Relaxed structures: Ca2AuGa

In Ca2AuGa, every Au atom was replaced by Cu or Zn. Each began in the structure of Ca2AuGa, and the atoms and the lattice relaxed within its symmetry.

Ca2AuGa (Fm-3m), relaxed in PBEsol+D3 (GPAW):
{"group": "Fm-3m", "cell": {"a": 7.137}, "sites": [["Au", "4a", 0, 0, 0], ["Ca", "8c", 0.25, 0.25, 0.25], ["Ga", "4b", 0, 0, 0.5]]}

Ca2AuGa (Fm-3m), relaxed in vdW-DF3-opt1 (Quantum ESPRESSO):
{"group": "Fm-3m", "cell": {"a": 7.174}, "sites": [["Au", "4a", 0, 0, 0], ["Ca", "8c", 0.25, 0.25, 0.25], ["Ga", "4b", 0, 0, 0.5]]}

Ca2AuGa (Fm-3m), relaxed in SCAN (VASP):
{"group": "Fm-3m", "cell": {"a": 7.193}, "sites": [["Au", "4a", 0, 0, 0], ["Ca", "8c", 0.25, 0.25, 0.25], ["Ga", "4b", 0, 0, 0.5]]}

Ca2AuGa (Fm-3m), relaxed in WC (SIESTA):
{"group": "Fm-3m", "cell": {"a": 7.193}, "sites": [["Au", "4a", 0, 0, 0], ["Ca", "8c", 0.25, 0.25, 0.25], ["Ga", "4b", 0, 0, 0.5]]}

Ca2CuGa (Fm-3m), relaxed in PBEsol (our DFT code):
{"group": "Fm-3m", "cell": {"a": 7.111}, "sites": [["Ca", "8c", 0.25, 0.25, 0.25], ["Cu", "4a", 0, 0, 0], ["Ga", "4b", 0, 0, 0.5]]}

Ca2CuGa (Fm-3m), relaxed in PBEsol+D3 (GPAW):
{"group": "Fm-3m", "cell": {"a": 7.054}, "sites": [["Ca", "8c", 0.25, 0.25, 0.25], ["Cu", "4a", 0, 0, 0], ["Ga", "4b", 0, 0, 0.5]]}

Ca2CuGa (Fm-3m), relaxed in vdW-DF3-opt1 (Quantum ESPRESSO):
{"group": "Fm-3m", "cell": {"a": 7.082}, "sites": [["Ca", "8c", 0.25, 0.25, 0.25], ["Cu", "4a", 0, 0, 0], ["Ga", "4b", 0, 0, 0.5]]}

Ca2CuGa (Fm-3m), relaxed in SCAN (VASP):
{"group": "Fm-3m", "cell": {"a": 7.164}, "sites": [["Ca", "8c", 0.25, 0.25, 0.25], ["Cu", "4a", 0, 0, 0], ["Ga", "4b", 0, 0, 0.5]]}

Ca2CuGa (Fm-3m), relaxed in HSE06 (our DFT code):
{"group": "Fm-3m", "cell": {"a": 7.29}, "sites": [["Ca", "8c", 0.25, 0.25, 0.25], ["Cu", "4a", 0, 0, 0], ["Ga", "4b", 0, 0, 0.5]]}

Ca2CuGa (Fm-3m), relaxed in WC (SIESTA):
{"group": "Fm-3m", "cell": {"a": 7.111}, "sites": [["Ca", "8c", 0.25, 0.25, 0.25], ["Cu", "4a", 0, 0, 0], ["Ga", "4b", 0, 0, 0.5]]}

Ca2ZnGa (Fm-3m), relaxed in r2SCAN (our DFT code):
{"group": "Fm-3m", "cell": {"a": 7.299}, "sites": [["Ca", "8c", 0.25, 0.25, 0.25], ["Ga", "4b", 0, 0, 0.5], ["Zn", "4a", 0, 0, 0]]}

Ca2ZnGa (Fm-3m), relaxed in PBEsol (our DFT code):
{"group": "Fm-3m", "cell": {"a": 7.222}, "sites": [["Ca", "8c", 0.25, 0.25, 0.25], ["Ga", "4b", 0, 0, 0.5], ["Zn", "4a", 0, 0, 0]]}

Ca2ZnGa (Fm-3m), relaxed in PBEsol+D3 (GPAW):
{"group": "Fm-3m", "cell": {"a": 7.158}, "sites": [["Ca", "8c", 0.25, 0.25, 0.25], ["Ga", "4b", 0, 0, 0.5], ["Zn", "4a", 0, 0, 0]]}

Ca2ZnGa (Fm-3m), relaxed in vdW-DF3-opt1 (Quantum ESPRESSO):
{"group": "Fm-3m", "cell": {"a": 7.195}, "sites": [["Ca", "8c", 0.25, 0.25, 0.25], ["Ga", "4b", 0, 0, 0.5], ["Zn", "4a", 0, 0, 0]]}

Ca2ZnGa (Fm-3m), relaxed in SCAN (VASP):
{"group": "Fm-3m", "cell": {"a": 7.292}, "sites": [["Ca", "8c", 0.25, 0.25, 0.25], ["Ga", "4b", 0, 0, 0.5], ["Zn", "4a", 0, 0, 0]]}

Ca2ZnGa (Fm-3m), relaxed in HSE06 (our DFT code):
{"group": "Fm-3m", "cell": {"a": 7.37}, "sites": [["Ca", "8c", 0.25, 0.25, 0.25], ["Ga", "4b", 0, 0, 0.5], ["Zn", "4a", 0, 0, 0]]}

Ca2ZnGa (Fm-3m), relaxed in WC (SIESTA):
{"group": "Fm-3m", "cell": {"a": 7.221}, "sites": [["Ca", "8c", 0.25, 0.25, 0.25], ["Ga", "4b", 0, 0, 0.5], ["Zn", "4a", 0, 0, 0]]}

Ca2ZnGa (Fm-3m), held on the lattice of Ca2AuGa, relaxed in r2SCAN (our DFT code):
{"group": "Fm-3m", "cell": {"a": 7.254}, "sites": [["Ca", "8c", 0.25, 0.25, 0.25], ["Ga", "4b", 0, 0, 0.5], ["Zn", "4a", 0, 0, 0]]}

Ca2ZnGa (Fm-3m), held on the lattice of Ca2AuGa, relaxed in PBEsol (our DFT code):
{"group": "Fm-3m", "cell": {"a": 7.181}, "sites": [["Ca", "8c", 0.25, 0.25, 0.25], ["Ga", "4b", 0, 0, 0.5], ["Zn", "4a", 0, 0, 0]]}

Ca2ZnGa (Fm-3m), held on the lattice of Ca2AuGa, relaxed in PBEsol+D3 (GPAW):
{"group": "Fm-3m", "cell": {"a": 7.137}, "sites": [["Ca", "8c", 0.25, 0.25, 0.25], ["Ga", "4b", 0, 0, 0.5], ["Zn", "4a", 0, 0, 0]]}

Ca2ZnGa (Fm-3m), held on the lattice of Ca2AuGa, relaxed in vdW-DF3-opt1 (Quantum ESPRESSO):
{"group": "Fm-3m", "cell": {"a": 7.174}, "sites": [["Ca", "8c", 0.25, 0.25, 0.25], ["Ga", "4b", 0, 0, 0.5], ["Zn", "4a", 0, 0, 0]]}

Ca2ZnGa (Fm-3m), held on the lattice of Ca2AuGa, relaxed in SCAN (VASP):
{"group": "Fm-3m", "cell": {"a": 7.194}, "sites": [["Ca", "8c", 0.25, 0.25, 0.25], ["Ga", "4b", 0, 0, 0.5], ["Zn", "4a", 0, 0, 0]]}

Ca2ZnGa (Fm-3m), held on the lattice of Ca2AuGa, relaxed in HSE06 (our DFT code):
{"group": "Fm-3m", "cell": {"a": 7.323}, "sites": [["Ca", "8c", 0.25, 0.25, 0.25], ["Ga", "4b", 0, 0, 0.5], ["Zn", "4a", 0, 0, 0]]}

Ca2ZnGa (Fm-3m), held on the lattice of Ca2AuGa, relaxed in WC (SIESTA):
{"group": "Fm-3m", "cell": {"a": 7.193}, "sites": [["Ca", "8c", 0.25, 0.25, 0.25], ["Ga", "4b", 0, 0, 0.5], ["Zn", "4a", 0, 0, 0]]}
